Relaxed structures: Gd2O3

Biaxial strain was applied to Gd2O3 in the (10-10) plane. Positive strain is tensile. The atoms and the rest of the lattice relaxed, so that the only stress is the imposed one.

Gd2O3 (P-3m1), spin-polarized, relaxed in SOGGA11 (VASP):
{"group": "P-3m1", "cell": {"a": 3.734, "c": 5.961}, "sites": [["Gd", "2d", "1/3", "2/3", 0.2496], ["O", "1a", 0, 0, 0], ["O", "2d", "1/3", "2/3", 0.6452]]}

Gd2O3 (P-3m1), +0.5% biaxial strain in the (10-10) plane, spin-polarized, relaxed in PBEsol (VASP):
{"group": "C2/m", "cell": {"a": 6.38, "b": 3.724, "c": 5.863, "beta": 90.35}, "sites": [["Gd", "4i", 0.1686, 0.5, 0.7523], ["O", "2a", 0, 0, 0], ["O", "4i", 0.1672, 0.5, 0.3548]]}

Gd2O3 (P-3m1), +0.5% biaxial strain in the (10-10) plane, spin-polarized, relaxed in SOGGA11 (VASP):
{"group": "C2/m", "cell": {"a": 6.427, "b": 3.754, "c": 5.987, "beta": 90.5}, "sites": [["Gd", "4i", 0.1694, 0.5, 0.7502], ["O", "2a", 0, 0, 0], ["O", "4i", 0.1669, 0.5, 0.3551]]}

Gd2O3 (P-3m1), +0.5% biaxial strain in the (10-10) plane, spin-polarized, relaxed in r2SCAN (VASP):
{"group": "C2/m", "cell": {"a": 6.417, "b": 3.747, "c": 5.931, "beta": 90.36}, "sites": [["Gd", "4i", 0.1687, 0.5, 0.7517], ["O", "2a", 0, 0, 0], ["O", "4i", 0.1672, 0.5, 0.3547]]}

Gd2O3 (P-3m1), +1% biaxial strain in the (10-10) plane, spin-polarized, relaxed in PBEsol (VASP):
{"group": "C2/m", "cell": {"a": 6.345, "b": 3.742, "c": 5.893, "beta": 90.69}, "sites": [["Gd", "4i", 0.1705, 0.5, 0.7519], ["O", "2a", 0, 0, 0], ["O", "4i", 0.1677, 0.5, 0.3552]]}

Gd2O3 (P-3m1), +1% biaxial strain in the (10-10) plane, spin-polarized, relaxed in SOGGA11 (VASP):
{"group": "C2/m", "cell": {"a": 6.388, "b": 3.773, "c": 6.017, "beta": 90.96}, "sites": [["Gd", "4i", 0.1719, 0.5, 0.7499], ["O", "2a", 0, 0, 0], ["O", "4i", 0.1673, 0.5, 0.3553]]}

Gd2O3 (P-3m1), +1% biaxial strain in the (10-10) plane, spin-polarized, relaxed in r2SCAN (VASP):
{"group": "C2/m", "cell": {"a": 6.382, "b": 3.765, "c": 5.96, "beta": 90.71}, "sites": [["Gd", "4i", 0.1706, 0.5, 0.7513], ["O", "2a", 0, 0, 0], ["O", "4i", 0.1677, 0.5, 0.355]]}

Gd2O3 (P-3m1), +1.5% biaxial strain in the (10-10) plane, spin-polarized, relaxed in PBEsol (VASP):
{"group": "C2/m", "cell": {"a": 6.312, "b": 3.761, "c": 5.922, "beta": 91.02}, "sites": [["Gd", "4i", 0.1723, 0.5, 0.7514], ["O", "2a", 0, 0, 0], ["O", "4i", 0.1683, 0.5, 0.3555]]}

Gd2O3 (P-3m1), +1.5% biaxial strain in the (10-10) plane, spin-polarized, relaxed in SOGGA11 (VASP):
{"group": "C2/m", "cell": {"a": 6.353, "b": 3.792, "c": 6.047, "beta": 91.41}, "sites": [["Gd", "4i", 0.1743, 0.5, 0.7496], ["O", "2a", 0, 0, 0], ["O", "4i", 0.1677, 0.5, 0.3555]]}

Gd2O3 (P-3m1), +1.5% biaxial strain in the (10-10) plane, spin-polarized, relaxed in r2SCAN (VASP):
{"group": "C2/m", "cell": {"a": 6.347, "b": 3.784, "c": 5.99, "beta": 91.07}, "sites": [["Gd", "4i", 0.1725, 0.5, 0.7509], ["O", "2a", 0, 0, 0], ["O", "4i", 0.1682, 0.5, 0.3554]]}

Gd2O3 (P-3m1), +1.5% biaxial strain in the (10-10) plane, other dimensions held, spin-polarized, relaxed in PBEsol (VASP):
{"group": "C2/m", "cell": {"a": 6.418, "b": 3.761, "c": 5.922, "beta": 90.0}, "sites": [["Gd", "4i", 0.1685, 0.5, 0.2492], ["O", "2a", 0, 0, 0], ["O", "4i", 0.1674, 0.5, 0.645]]}

Gd2O3 (P-3m1), +1.5% biaxial strain in the (10-10) plane, other dimensions held, spin-polarized, relaxed in SOGGA11 (VASP):
{"group": "C2/m", "cell": {"a": 6.47, "b": 3.792, "c": 6.046, "beta": 90.0}, "sites": [["Gd", "4i", 0.1686, 0.5, 0.2514], ["O", "2a", 0, 0, 0], ["O", "4i", 0.1673, 0.5, 0.6447]]}

Gd2O3 (P-3m1), +1.5% biaxial strain in the (10-10) plane, other dimensions held, spin-polarized, relaxed in r2SCAN (VASP):
{"group": "C2/m", "cell": {"a": 6.457, "b": 3.784, "c": 5.99, "beta": 90.0}, "sites": [["Gd", "4i", 0.1685, 0.5, 0.2498], ["O", "2a", 0, 0, 0], ["O", "4i", 0.1674, 0.5, 0.6451]]}
